Relaxed structures: La2ScAg

In La2ScAg, every Ag atom was replaced by Cu, Zn or Au. Each began in the structure of La2ScAg, and the atoms and the lattice relaxed within its symmetry.

La2ScAg (P4mm), relaxed in PBEsol (our DFT code):
{"group": "P4mm", "cell": {"a": 3.558, "c": 8.417}, "sites": [["Ag", "1b", 0.5, 0.5, 0.7544], ["La", "1a", 0, 0, 0.0049], ["La", "1b", 0.5, 0.5, 0.3097], ["Sc", "1a", 0, 0, 0.5859]]}

La2ScAg (P4mm), relaxed in N12 (VASP):
{"group": "P4mm", "cell": {"a": 3.599, "c": 8.69}, "sites": [["Ag", "1b", 0.5, 0.5, 0.7535], ["La", "1a", 0, 0, 0.9965], ["La", "1b", 0.5, 0.5, 0.3139], ["Sc", "1a", 0, 0, 0.591]]}

La2ScAg (P4mm), relaxed in SCAN (VASP):
{"group": "P4mm", "cell": {"a": 3.573, "c": 8.978}, "sites": [["Ag", "1b", 0.5, 0.5, 0.7498], ["La", "1a", 0, 0, 0.9915], ["La", "1b", 0.5, 0.5, 0.3159], ["Sc", "1a", 0, 0, 0.5977]]}

La2ScAg (P4mm), relaxed in HSE06 (our DFT code):
{"group": "P4mm", "cell": {"a": 3.625, "c": 8.961}, "sites": [["Ag", "1b", 0.5, 0.5, 0.7516], ["La", "1a", 0, 0, 0.9929], ["La", "1b", 0.5, 0.5, 0.3144], ["Sc", "1a", 0, 0, 0.596]]}

La2ScAg (P4mm), relaxed in vdW-DF (SIESTA):
{"group": "P4mm", "cell": {"a": 3.656, "c": 8.935}, "sites": [["Ag", "1b", 0.5, 0.5, 0.7504], ["La", "1a", 0, 0, 0.9976], ["La", "1b", 0.5, 0.5, 0.3175], ["Sc", "1a", 0, 0, 0.5894]]}

La2ScCu (P4mm), relaxed in N12 (VASP):
{"group": "P4mm", "cell": {"a": 3.485, "c": 8.765}, "sites": [["Cu", "1b", 0.5, 0.5, 0.7522], ["La", "1a", 0, 0, 0.9808], ["La", "1b", 0.5, 0.5, 0.3149], ["Sc", "1a", 0, 0, 0.607]]}

La2ScCu (P4mm), relaxed in LDA (GPAW):
{"group": "P4mm", "cell": {"a": 3.424, "c": 8.202}, "sites": [["Cu", "1b", 0.5, 0.5, 0.7516], ["La", "1a", 0, 0, 0.9919], ["La", "1b", 0.5, 0.5, 0.3107], ["Sc", "1a", 0, 0, 0.6007]]}

La2ScCu (P4mm), relaxed in SCAN (VASP):
{"group": "P4mm", "cell": {"a": 3.457, "c": 8.998}, "sites": [["Cu", "1b", 0.5, 0.5, 0.7516], ["La", "1a", 0, 0, 0.9745], ["La", "1b", 0.5, 0.5, 0.3172], ["Sc", "1a", 0, 0, 0.6115]]}

La2ScCu (P4mm), relaxed in HSE06 (our DFT code):
{"group": "P4mm", "cell": {"a": 3.522, "c": 8.89}, "sites": [["Cu", "1b", 0.5, 0.5, 0.7514], ["La", "1a", 0, 0, 0.9808], ["La", "1b", 0.5, 0.5, 0.3141], ["Sc", "1a", 0, 0, 0.6086]]}

La2ScCu (P4mm), relaxed in vdW-DF (SIESTA):
{"group": "P4mm", "cell": {"a": 3.565, "c": 8.871}, "sites": [["Cu", "1b", 0.5, 0.5, 0.7489], ["La", "1a", 0, 0, 0.9821], ["La", "1b", 0.5, 0.5, 0.3189], ["Sc", "1a", 0, 0, 0.605]]}

La2ScZn (P4mm), relaxed in N12 (VASP):
{"group": "P4mm", "cell": {"a": 3.573, "c": 8.604}, "sites": [["La", "1a", 0, 0, 0.9915], ["La", "1b", 0.5, 0.5, 0.3155], ["Sc", "1a", 0, 0, 0.5962], ["Zn", "1b", 0.5, 0.5, 0.7516]]}

La2ScZn (P4mm), relaxed in HSE06 (our DFT code) (doubtful: it relaxed to a cell whose proportions differ from the given one's by over 8%):
{"group": "P4mm", "cell": {"a": 3.57, "c": 9.086}, "sites": [["La", "1a", 0, 0, 0.9885], ["La", "1b", 0.5, 0.5, 0.3211], ["Sc", "1a", 0, 0, 0.5979], ["Zn", "1b", 0.5, 0.5, 0.7474]]}

La2ScZn (P4mm), relaxed in vdW-DF (SIESTA):
{"group": "P4mm", "cell": {"a": 3.647, "c": 8.767}, "sites": [["La", "1a", 0, 0, 0.9912], ["La", "1b", 0.5, 0.5, 0.3219], ["Sc", "1a", 0, 0, 0.5955], ["Zn", "1b", 0.5, 0.5, 0.7463]]}

La2ScAu (P4mm), relaxed in LDA (GPAW):
{"group": "P4mm", "cell": {"a": 3.517, "c": 8.218}, "sites": [["Au", "1b", 0.5, 0.5, 0.7499], ["La", "1a", 0, 0, 0.0039], ["La", "1b", 0.5, 0.5, 0.3088], ["Sc", "1a", 0, 0, 0.5922]]}

La2ScAu (P4mm), relaxed in SCAN (VASP) (doubtful: it relaxed to a cell whose proportions differ from the given one's by over 8%):
{"group": "P4mm", "cell": {"a": 3.534, "c": 9.139}, "sites": [["Au", "1b", 0.5, 0.5, 0.7474], ["La", "1a", 0, 0, 0.9817], ["La", "1b", 0.5, 0.5, 0.3194], ["Sc", "1a", 0, 0, 0.6064]]}

La2ScAu (P4mm), relaxed in HSE06 (our DFT code) (doubtful: it relaxed to a cell whose proportions differ from the given one's by over 8%):
{"group": "P4mm", "cell": {"a": 3.542, "c": 9.375}, "sites": [["Au", "1b", 0.5, 0.5, 0.7458], ["La", "1a", 0, 0, 0.9856], ["La", "1b", 0.5, 0.5, 0.3166], ["Sc", "1a", 0, 0, 0.6068]]}

La2ScAu (P4mm), relaxed in vdW-DF (SIESTA):
{"group": "P4mm", "cell": {"a": 3.633, "c": 8.962}, "sites": [["Au", "1b", 0.5, 0.5, 0.7476], ["La", "1a", 0, 0, 0.9914], ["La", "1b", 0.5, 0.5, 0.3184], ["Sc", "1a", 0, 0, 0.5975]]}

La2ScCu (P4mm), held on the lattice of La2ScAg, relaxed in PBEsol (our DFT code):
{"group": "P4mm", "cell": {"a": 3.558, "c": 8.417}, "sites": [["Cu", "1b", 0.5, 0.5, 0.7507], ["La", "1a", 0, 0, 0.9862], ["La", "1b", 0.5, 0.5, 0.3134], ["Sc", "1a", 0, 0, 0.6046]]}

La2ScCu (P4mm), held on the lattice of La2ScAg, relaxed in N12 (VASP):
{"group": "P4mm", "cell": {"a": 3.599, "c": 8.688}, "sites": [["Cu", "1b", 0.5, 0.5, 0.7504], ["La", "1a", 0, 0, 0.9797], ["La", "1b", 0.5, 0.5, 0.3166], ["Sc", "1a", 0, 0, 0.6081]]}

La2ScCu (P4mm), held on the lattice of La2ScAg, relaxed in LDA (GPAW):
{"group": "P4mm", "cell": {"a": 3.508, "c": 8.273}, "sites": [["Cu", "1b", 0.5, 0.5, 0.7496], ["La", "1a", 0, 0, 0.9878], ["La", "1b", 0.5, 0.5, 0.3132], ["Sc", "1a", 0, 0, 0.6043]]}

La2ScCu (P4mm), held on the lattice of La2ScAg, relaxed in SCAN (VASP):
{"group": "P4mm", "cell": {"a": 3.573, "c": 8.982}, "sites": [["Cu", "1b", 0.5, 0.5, 0.7499], ["La", "1a", 0, 0, 0.9721], ["La", "1b", 0.5, 0.5, 0.3198], ["Sc", "1a", 0, 0, 0.6131]]}

La2ScCu (P4mm), held on the lattice of La2ScAg, relaxed in HSE06 (our DFT code):
{"group": "P4mm", "cell": {"a": 3.626, "c": 8.961}, "sites": [["Cu", "1b", 0.5, 0.5, 0.7494], ["La", "1a", 0, 0, 0.9792], ["La", "1b", 0.5, 0.5, 0.3168], ["Sc", "1a", 0, 0, 0.6095]]}

La2ScCu (P4mm), held on the lattice of La2ScAg, relaxed in vdW-DF (SIESTA):
{"group": "P4mm", "cell": {"a": 3.656, "c": 8.931}, "sites": [["Cu", "1b", 0.5, 0.5, 0.7466], ["La", "1a", 0, 0, 0.9814], ["La", "1b", 0.5, 0.5, 0.3202], ["Sc", "1a", 0, 0, 0.6067]]}
